Relaxed structures: Mg2YBiO6

In Mg2YBiO6, every Bi atom was replaced by P, As or Sb. Each began in the structure of Mg2YBiO6, and the atoms and the lattice relaxed within its symmetry.

Mg2YBiO6 (R3), relaxed in HSE06 (VASP):
{"group": "R3", "cell": {"a": 5.389, "c": 14.459}, "sites": [["Bi", "3a", 0, 0, 0.5123], ["Mg", "3a", 0, 0, 0.216], ["Mg", "3a", 0, 0, 0.719], ["O", "9b", 0.025, 0.3566, 0.7825], ["O", "9b", 0.0579, 0.695, 0.2783], ["Y", "3a", 0, 0, 0.0014]]}

Mg2YBiO6 (R3), relaxed in PBEsol (GPAW):
{"group": "R3", "cell": {"a": 5.405, "c": 14.428}, "sites": [["Bi", "3a", 0, 0, 0.5115], ["Mg", "3a", 0, 0, 0.2159], ["Mg", "3a", 0, 0, 0.7188], ["O", "9b", 0.03, 0.3588, 0.7823], ["O", "9b", 0.0572, 0.6951, 0.2792], ["Y", "3a", 0, 0, 0.0006]]}

Mg2YBiO6 (R3), relaxed in LDA (VASP):
{"group": "R3", "cell": {"a": 5.356, "c": 14.256}, "sites": [["Bi", "3a", 0, 0, 0.5106], ["Mg", "3a", 0, 0, 0.2156], ["Mg", "3a", 0, 0, 0.7183], ["O", "9b", 0.0335, 0.3576, 0.7825], ["O", "9b", 0.0604, 0.7003, 0.2799], ["Y", "3a", 0, 0, 0.9993]]}

Mg2YBiO6 (R3), relaxed in rSCAN (VASP):
{"group": "R3", "cell": {"a": 5.394, "c": 14.415}, "sites": [["Bi", "3a", 0, 0, 0.5113], ["Mg", "3a", 0, 0, 0.2156], ["Mg", "3a", 0, 0, 0.7184], ["O", "9b", 0.03, 0.3557, 0.7828], ["O", "9b", 0.0602, 0.6998, 0.2792], ["Y", "3a", 0, 0, 0.9998]]}

Mg2YPO6 (R3), relaxed in PBEsol (GPAW):
{"group": "R3", "cell": {"a": 5.101, "c": 13.686}, "sites": [["Mg", "3a", 0, 0, 0.2716], ["Mg", "3a", 0, 0, 0.7841], ["O", "9b", 0.0057, 0.7346, 0.3988], ["O", "9b", 0.0253, 0.3, 0.547], ["P", "3a", 0, 0, 0.48], ["Y", "3a", 0, 0, 0.9957]]}

Mg2YPO6 (R3), relaxed in r2SCAN (VASP):
{"group": "R3", "cell": {"a": 5.085, "c": 13.694}, "sites": [["Mg", "3a", 0, 0, 0.2724], ["Mg", "3a", 0, 0, 0.7857], ["O", "9b", 0.0122, 0.7389, 0.3987], ["O", "9b", 0.0205, 0.2975, 0.5459], ["P", "3a", 0, 0, 0.4796], ["Y", "3a", 0, 0, 0.9972]]}

Mg2YPO6 (R3), relaxed in LDA (VASP):
{"group": "R3", "cell": {"a": 5.05, "c": 13.562}, "sites": [["Mg", "3a", 0, 0, 0.272], ["Mg", "3a", 0, 0, 0.7847], ["O", "9b", 0.0096, 0.737, 0.3987], ["O", "9b", 0.0232, 0.2997, 0.5468], ["P", "3a", 0, 0, 0.4799], ["Y", "3a", 0, 0, 0.9959]]}

Mg2YPO6 (R3), relaxed in rSCAN (VASP):
{"group": "R3", "cell": {"a": 5.075, "c": 13.669}, "sites": [["Mg", "3a", 0, 0, 0.2724], ["Mg", "3a", 0, 0, 0.7857], ["O", "9b", 0.0123, 0.739, 0.3987], ["O", "9b", 0.0204, 0.2975, 0.5459], ["P", "3a", 0, 0, 0.4797], ["Y", "3a", 0, 0, 0.9971]]}

Mg2YAsO6 (R3), relaxed in PBEsol (GPAW):
{"group": "R3", "cell": {"a": 5.201, "c": 14.002}, "sites": [["As", "3a", 0, 0, 0.4815], ["Mg", "3a", 0, 0, 0.2752], ["Mg", "3a", 0, 0, 0.7855], ["O", "9b", 0.0131, 0.3721, 0.2154], ["O", "9b", 0.0161, 0.7308, 0.3944], ["Y", "3a", 0, 0, 0.9973]]}

Mg2YAsO6 (R3), relaxed in r2SCAN (VASP):
{"group": "R3", "cell": {"a": 5.184, "c": 13.995}, "sites": [["As", "3a", 0, 0, 0.5189], ["Mg", "3a", 0, 0, 0.2134], ["Mg", "3a", 0, 0, 0.7244], ["O", "9b", 0.0377, 0.3495, 0.1189], ["O", "9b", 0.068, 0.6877, 0.272], ["Y", "3a", 0, 0, 0.0016]]}

Mg2YAsO6 (R3), relaxed in LDA (VASP):
{"group": "R3", "cell": {"a": 5.15, "c": 13.865}, "sites": [["As", "3a", 0, 0, 0.5185], ["Mg", "3a", 0, 0, 0.2139], ["Mg", "3a", 0, 0, 0.7244], ["O", "9b", 0.0366, 0.3461, 0.1181], ["O", "9b", 0.0668, 0.6871, 0.2726], ["Y", "3a", 0, 0, 0.0022]]}

Mg2YAsO6 (R3), relaxed in rSCAN (VASP):
{"group": "R3", "cell": {"a": 5.176, "c": 13.972}, "sites": [["As", "3a", 0, 0, 0.4812], ["Mg", "3a", 0, 0, 0.2757], ["Mg", "3a", 0, 0, 0.7865], ["O", "9b", 0.0158, 0.3707, 0.2145], ["O", "9b", 0.0213, 0.7348, 0.3946], ["Y", "3a", 0, 0, 0.9984]]}

Mg2YSbO6 (R3), relaxed in LDA (VASP):
{"group": "R3", "cell": {"a": 5.269, "c": 14.168}, "sites": [["Mg", "3a", 0, 0, 0.2148], ["Mg", "3a", 0, 0, 0.7216], ["O", "9b", 0.0109, 0.3572, 0.7829], ["O", "9b", 0.0612, 0.6933, 0.2763], ["Sb", "3a", 0, 0, 0.5153], ["Y", "3a", 0, 0, 0.0018]]}

Mg2YSbO6 (R3), relaxed in rSCAN (VASP):
{"group": "R3", "cell": {"a": 5.297, "c": 14.295}, "sites": [["Mg", "3a", 0, 0, 0.2146], ["Mg", "3a", 0, 0, 0.722], ["O", "9b", 0.0068, 0.3553, 0.7834], ["O", "9b", 0.0616, 0.6928, 0.2755], ["Sb", "3a", 0, 0, 0.516], ["Y", "3a", 0, 0, 0.002]]}

Mg2YSbO6 (R3), held on the lattice of Mg2YBiO6, relaxed in HSE06 (VASP):
{"group": "R3", "cell": {"a": 5.388, "c": 14.464}, "sites": [["Mg", "3a", 0, 0, 0.277], ["Mg", "3a", 0, 0, 0.7835], ["O", "9b", 0.0174, 0.7242, 0.3925], ["O", "9b", 0.0246, 0.3365, 0.5504], ["Sb", "3a", 0, 0, 0.4837], ["Y", "3a", 0, 0, 0.9961]]}

Mg2YSbO6 (R3), held on the lattice of Mg2YBiO6, relaxed in PBEsol (GPAW):
{"group": "R3", "cell": {"a": 5.404, "c": 14.435}, "sites": [["Mg", "3a", 0, 0, 0.2167], ["Mg", "3a", 0, 0, 0.723], ["O", "9b", 0.0054, 0.3605, 0.7826], ["O", "9b", 0.0563, 0.6824, 0.2747], ["Sb", "3a", 0, 0, 0.5159], ["Y", "3a", 0, 0, 0.0037]]}

Mg2YSbO6 (R3), held on the lattice of Mg2YBiO6, relaxed in r2SCAN (VASP):
{"group": "R3", "cell": {"a": 5.404, "c": 14.438}, "sites": [["Mg", "3a", 0, 0, 0.2773], ["Mg", "3a", 0, 0, 0.7837], ["O", "9b", 0.0201, 0.7259, 0.3921], ["O", "9b", 0.0238, 0.3376, 0.5502], ["Sb", "3a", 0, 0, 0.4839], ["Y", "3a", 0, 0, 0.9971]]}

Mg2YSbO6 (R3), held on the lattice of Mg2YBiO6, relaxed in LDA (VASP):
{"group": "R3", "cell": {"a": 5.357, "c": 14.25}, "sites": [["Mg", "3a", 0, 0, 0.2164], ["Mg", "3a", 0, 0, 0.7223], ["O", "9b", 0.0087, 0.3589, 0.7826], ["O", "9b", 0.059, 0.6877, 0.2755], ["Sb", "3a", 0, 0, 0.5154], ["Y", "3a", 0, 0, 0.0027]]}

Mg2YSbO6 (R3), held on the lattice of Mg2YBiO6, relaxed in rSCAN (VASP):
{"group": "R3", "cell": {"a": 5.394, "c": 14.411}, "sites": [["Mg", "3a", 0, 0, 0.2164], ["Mg", "3a", 0, 0, 0.7228], ["O", "9b", 0.0042, 0.3571, 0.7831], ["O", "9b", 0.0594, 0.6869, 0.2746], ["Sb", "3a", 0, 0, 0.5161], ["Y", "3a", 0, 0, 0.003]]}
